Relaxed structures: Zn2SiO4

Biaxial strain was applied to Zn2SiO4 in the (001) plane. Positive strain is tensile. Indices refer to the conventional cell of the ordered crystal (I-42d). The atoms and the rest of the lattice relaxed, so that the only stress is the imposed one.

Zn2SiO4 (I-42d), -1.5% biaxial strain in the (001) plane, relaxed in r2SCAN (VASP):
{"group": "I-42d", "cell": {"a": 6.919, "c": 6.582}, "sites": [["O", "16e", 0.0109, 0.6956, 0.8896], ["Si", "4b", 0, 0, 0.5], ["Zn", "8d", 0.1536, 0.25, 0.125]]}

Zn2SiO4 (I-42d), -1.5% biaxial strain in the (001) plane, relaxed in PBE (VASP):
{"group": "I-42d", "cell": {"a": 7.017, "c": 6.647}, "sites": [["O", "16e", 0.0121, 0.6943, 0.8903], ["Si", "4b", 0, 0, 0.5], ["Zn", "8d", 0.1543, 0.25, 0.125]]}

Zn2SiO4 (I-42d), -0.75% biaxial strain in the (001) plane, relaxed in r2SCAN (VASP):
{"group": "I-42d", "cell": {"a": 6.971, "c": 6.518}, "sites": [["O", "16e", 0.0133, 0.6941, 0.8908], ["Si", "4b", 0, 0, 0.5], ["Zn", "8d", 0.1545, 0.25, 0.125]]}

Zn2SiO4 (I-42d), -0.75% biaxial strain in the (001) plane, relaxed in PBE (VASP):
{"group": "I-42d", "cell": {"a": 7.07, "c": 6.582}, "sites": [["O", "16e", 0.0142, 0.6929, 0.8915], ["Si", "4b", 0, 0, 0.5], ["Zn", "8d", 0.1554, 0.25, 0.125]]}

Zn2SiO4 (I-42d), +0.75% biaxial strain in the (001) plane, relaxed in r2SCAN (VASP):
{"group": "I-42d", "cell": {"a": 7.077, "c": 6.386}, "sites": [["O", "16e", 0.0172, 0.6915, 0.8933], ["Si", "4b", 0, 0, 0.5], ["Zn", "8d", 0.157, 0.25, 0.125]]}

Zn2SiO4 (I-42d), +0.75% biaxial strain in the (001) plane, relaxed in PBE (VASP):
{"group": "I-42d", "cell": {"a": 7.177, "c": 6.454}, "sites": [["O", "16e", 0.0181, 0.6903, 0.8938], ["Si", "4b", 0, 0, 0.5], ["Zn", "8d", 0.1572, 0.25, 0.125]]}

Zn2SiO4 (I-42d), +1.5% biaxial strain in the (001) plane, relaxed in r2SCAN (VASP):
{"group": "I-42d", "cell": {"a": 7.129, "c": 6.322}, "sites": [["O", "16e", 0.0194, 0.6902, 0.8945], ["Si", "4b", 0, 0, 0.5], ["Zn", "8d", 0.1575, 0.25, 0.125]]}

Zn2SiO4 (I-42d), +1.5% biaxial strain in the (001) plane, relaxed in PBE (VASP):
{"group": "I-42d", "cell": {"a": 7.23, "c": 6.392}, "sites": [["O", "16e", 0.0199, 0.6891, 0.8949], ["Si", "4b", 0, 0, 0.5], ["Zn", "8d", 0.1579, 0.25, 0.125]]}

Zn2SiO4 (I-42d), +1.5% biaxial strain in the (001) plane, other dimensions held, relaxed in r2SCAN (VASP):
{"group": "I-42d", "cell": {"a": 7.129, "c": 6.451}, "sites": [["O", "16e", 0.0186, 0.69, 0.8937], ["Si", "4b", 0, 0, 0.5], ["Zn", "8d", 0.1558, 0.25, 0.125]]}

Zn2SiO4 (I-42d), +1.5% biaxial strain in the (001) plane, other dimensions held, relaxed in PBE (VASP):
{"group": "I-42d", "cell": {"a": 7.23, "c": 6.518}, "sites": [["O", "16e", 0.019, 0.689, 0.894], ["Si", "4b", 0, 0, 0.5], ["Zn", "8d", 0.1564, 0.25, 0.125]]}
